Relaxed structures: Ni2AuIn2

One point defect at a time was put into Ni2AuIn2: Ni vacancy (next to 4 Au, 4 In and 3 Ni); Au vacancy (11-fold site). The perfect cell has 30 atoms. Its lattice was held, and the atoms relaxed.

Ni2AuIn2 (P3m1), relaxed in r2SCAN+rVV10:
{"group": "P3m1", "cell": {"a": 4.287, "c": 10.49}, "sites": [["Au", "1a", 0, 0, 0.491], ["Au", "1b", "1/3", "2/3", 0.3254], ["In", "1a", 0, 0, 0.0021], ["In", "1b", "1/3", "2/3", 0.8236], ["In", "1c", "2/3", "1/3", 0.1846], ["In", "1c", "2/3", "1/3", 0.6708], ["Ni", "1b", "1/3", "2/3", 0.072], ["Ni", "1b", "1/3", "2/3", 0.5726], ["Ni", "1c", "2/3", "1/3", 0.428], ["Ni", "1c", "2/3", "1/3", 0.9301]]}

A neutral Ni vacancy (next to 4 Au, 4 In and 3 Ni) in Ni2AuIn2 (P3m1), 30-atom cell, relaxed in r2SCAN:
{"group": "P31m", "cell": {"a": 7.463, "c": 10.532}, "sites": [["Au", "1a", 0, 0, 0.6632], ["Au", "2b", "1/3", "2/3", 0.6772], ["Au", "3c", 0, 0.6828, 0.5019], ["In", "1a", 0, 0, 0.1733], ["In", "2b", "1/3", "2/3", 0.1786], ["In", "3c", 0, 0.3277, 0.3324], ["In", "3c", 0, 0.33, 0.8155], ["In", "3c", 0, 0.6656, 0.9981], ["Ni", "1a", 0, 0, 0.9233], ["Ni", "2b", "1/3", "2/3", 0.4307], ["Ni", "2b", "1/3", "2/3", 0.9305], ["Ni", "3c", 0, 0.3317, 0.072], ["Ni", "3c", 0, 0.3487, 0.5729]]}

A neutral Ni vacancy (next to 4 Au, 4 In and 3 Ni) in Ni2AuIn2 (P3m1), 30-atom cell, relaxed in PBEsol:
{"group": "P31m", "cell": {"a": 7.418, "c": 10.481}, "sites": [["Au", "1a", 0, 0, 0.3387], ["Au", "2b", "1/3", "2/3", 0.3229], ["Au", "3c", 0, 0.3166, 0.4972], ["In", "1a", 0, 0, 0.8259], ["In", "2b", "1/3", "2/3", 0.8207], ["In", "3c", 0, 0.3344, 0.0021], ["In", "3c", 0, 0.6708, 0.1853], ["In", "3c", 0, 0.6732, 0.6675], ["Ni", "1a", 0, 0, 0.0768], ["Ni", "2b", "1/3", "2/3", 0.0696], ["Ni", "2b", "1/3", "2/3", 0.5686], ["Ni", "3c", 0, 0.6503, 0.4273], ["Ni", "3c", 0, 0.6682, 0.9282]]}

A neutral Ni vacancy (next to 4 Au, 4 In and 3 Ni) in Ni2AuIn2 (P3m1), 30-atom cell, relaxed in r2SCAN+rVV10:
{"group": "P31m", "cell": {"a": 7.425, "c": 10.49}, "sites": [["Au", "1a", 0, 0, 0.337], ["Au", "2b", "1/3", "2/3", 0.3227], ["Au", "3c", 0, 0.6836, 0.4985], ["In", "1a", 0, 0, 0.8262], ["In", "2b", "1/3", "2/3", 0.8211], ["In", "3c", 0, 0.327, 0.6676], ["In", "3c", 0, 0.3297, 0.1846], ["In", "3c", 0, 0.6656, 0.002], ["Ni", "1a", 0, 0, 0.0767], ["Ni", "2b", "1/3", "2/3", 0.0697], ["Ni", "2b", "1/3", "2/3", 0.5693], ["Ni", "3c", 0, 0.3317, 0.9278], ["Ni", "3c", 0, 0.3493, 0.427]]}

A neutral Au vacancy (11-fold site) in Ni2AuIn2 (P3m1), 30-atom cell, relaxed in r2SCAN:
{"group": "P31m", "cell": {"a": 7.463, "c": 10.532}, "sites": [["Au", "2b", "1/3", "2/3", 0.676], ["Au", "3c", 0, 0.6719, 0.5122], ["In", "1a", 0, 0, 0.179], ["In", "2b", "1/3", "2/3", 0.1759], ["In", "3c", 0, 0.3183, 0.8111], ["In", "3c", 0, 0.3327, 0.3296], ["In", "3c", 0, 0.6638, 0.9946], ["Ni", "1a", 0, 0, 0.4358], ["Ni", "1a", 0, 0, 0.9331], ["Ni", "2b", "1/3", "2/3", 0.4288], ["Ni", "2b", "1/3", "2/3", 0.9276], ["Ni", "3c", 0, 0.3305, 0.0691], ["Ni", "3c", 0, 0.3378, 0.5705]]}

A neutral Au vacancy (11-fold site) in Ni2AuIn2 (P3m1), 30-atom cell, relaxed in PBEsol:
{"group": "P31m", "cell": {"a": 7.418, "c": 10.481}, "sites": [["Au", "2b", "1/3", "2/3", 0.3249], ["Au", "3c", 0, 0.3302, 0.4871], ["In", "1a", 0, 0, 0.8199], ["In", "2b", "1/3", "2/3", 0.8239], ["In", "3c", 0, 0.3364, 0.0055], ["In", "3c", 0, 0.6677, 0.6705], ["In", "3c", 0, 0.6817, 0.1897], ["Ni", "1a", 0, 0, 0.0665], ["Ni", "1a", 0, 0, 0.5599], ["Ni", "2b", "1/3", "2/3", 0.073], ["Ni", "2b", "1/3", "2/3", 0.5714], ["Ni", "3c", 0, 0.6643, 0.43], ["Ni", "3c", 0, 0.6698, 0.931]]}

A neutral Au vacancy (11-fold site) in Ni2AuIn2 (P3m1), 30-atom cell, relaxed in r2SCAN+rVV10:
{"group": "P31m", "cell": {"a": 7.425, "c": 10.49}, "sites": [["Au", "2b", "1/3", "2/3", 0.3241], ["Au", "3c", 0, 0.671, 0.4874], ["In", "1a", 0, 0, 0.8207], ["In", "2b", "1/3", "2/3", 0.8241], ["In", "3c", 0, 0.3175, 0.1892], ["In", "3c", 0, 0.3325, 0.6705], ["In", "3c", 0, 0.6636, 0.0055], ["Ni", "1a", 0, 0, 0.0674], ["Ni", "1a", 0, 0, 0.5628], ["Ni", "2b", "1/3", "2/3", 0.0729], ["Ni", "2b", "1/3", "2/3", 0.5715], ["Ni", "3c", 0, 0.3305, 0.9308], ["Ni", "3c", 0, 0.3365, 0.4294]]}
